Relaxed structures: Ag4InBi

In Ag4InBi, one In atom in 4 was replaced by Mg, Al or Cd. All runs used one cell of 24 atoms, in which the atoms and the lattice relaxed.

Ag4InBi (F-43m), relaxed in MS0 (VASP):
{"group": "F-43m", "cell": {"a": 7.881}, "sites": [["Ag", "16e", 0.1251, 0.1251, 0.3749], ["Bi", "4d", 0.25, 0.25, 0.75], ["In", "4a", 0, 0, 0]]}

Mg substituting for In in Ag4InBi (F-43m), 1 in 4, relaxed in r2SCAN (VASP):
{"group": "P-43m", "cell": {"a": 7.938}, "sites": [["Ag", "4e", 0.374, 0.374, 0.374], ["Ag", "12i", 0.1243, 0.1243, 0.3729], ["Bi", "4e", 0.2453, 0.2453, 0.7547], ["In", "3c", 0, 0.5, 0.5], ["Mg", "1a", 0, 0, 0]]}

Mg substituting for In in Ag4InBi (F-43m), 1 in 4, relaxed in PBEsol (VASP):
{"group": "P-43m", "cell": {"a": 7.833}, "sites": [["Ag", "4e", 0.3741, 0.3741, 0.3741], ["Ag", "12i", 0.1243, 0.1243, 0.3732], ["Bi", "4e", 0.2481, 0.2481, 0.7519], ["In", "3c", 0, 0.5, 0.5], ["Mg", "1a", 0, 0, 0]]}

Mg substituting for In in Ag4InBi (F-43m), 1 in 4, relaxed in MS0 (VASP):
{"group": "P-43m", "cell": {"a": 7.861}, "sites": [["Ag", "4e", 0.3741, 0.3741, 0.3741], ["Ag", "12i", 0.1243, 0.1243, 0.3732], ["Bi", "4e", 0.2463, 0.2463, 0.7537], ["In", "3c", 0, 0.5, 0.5], ["Mg", "1a", 0, 0, 0]]}

Al substituting for In in Ag4InBi (F-43m), 1 in 4, relaxed in r2SCAN (VASP):
{"group": "P-43m", "cell": {"a": 7.942}, "sites": [["Ag", "4e", 0.3762, 0.3762, 0.3762], ["Ag", "12i", 0.1269, 0.1269, 0.3765], ["Al", "1a", 0, 0, 0], ["Bi", "4e", 0.2302, 0.2302, 0.7698], ["In", "3c", 0, 0.5, 0.5]]}

Al substituting for In in Ag4InBi (F-43m), 1 in 4, relaxed in PBEsol (VASP):
{"group": "P-43m", "cell": {"a": 7.829}, "sites": [["Ag", "4e", 0.3753, 0.3753, 0.3753], ["Ag", "12i", 0.125, 0.125, 0.374], ["Al", "1a", 0, 0, 0], ["Bi", "4e", 0.2415, 0.2415, 0.7585], ["In", "3c", 0, 0.5, 0.5]]}

Al substituting for In in Ag4InBi (F-43m), 1 in 4, relaxed in MS0 (VASP):
{"group": "P-43m", "cell": {"a": 7.859}, "sites": [["Ag", "4e", 0.3754, 0.3754, 0.3754], ["Ag", "12i", 0.1251, 0.1251, 0.374], ["Al", "1a", 0, 0, 0], ["Bi", "4e", 0.2385, 0.2385, 0.7615], ["In", "3c", 0, 0.5, 0.5]]}

Cd substituting for In in Ag4InBi (F-43m), 1 in 4, relaxed in r2SCAN (VASP):
{"group": "P-43m", "cell": {"a": 7.936}, "sites": [["Ag", "4e", 0.3742, 0.3742, 0.3742], ["Ag", "12i", 0.1244, 0.1244, 0.3734], ["Bi", "4e", 0.2509, 0.2509, 0.7491], ["Cd", "1a", 0, 0, 0], ["In", "3c", 0, 0.5, 0.5]]}

Cd substituting for In in Ag4InBi (F-43m), 1 in 4, relaxed in PBEsol (VASP):
{"group": "P-43m", "cell": {"a": 7.833}, "sites": [["Ag", "4e", 0.3744, 0.3744, 0.3744], ["Ag", "12i", 0.1245, 0.1245, 0.3737], ["Bi", "4e", 0.2501, 0.2501, 0.7499], ["Cd", "1a", 0, 0, 0], ["In", "3c", 0, 0.5, 0.5]]}

Cd substituting for In in Ag4InBi (F-43m), 1 in 4, relaxed in MS0 (VASP):
{"group": "P-43m", "cell": {"a": 7.865}, "sites": [["Ag", "4e", 0.3744, 0.3744, 0.3744], ["Ag", "12i", 0.1245, 0.1245, 0.3738], ["Bi", "4e", 0.2506, 0.2506, 0.7494], ["Cd", "1a", 0, 0, 0], ["In", "3c", 0, 0.5, 0.5]]}
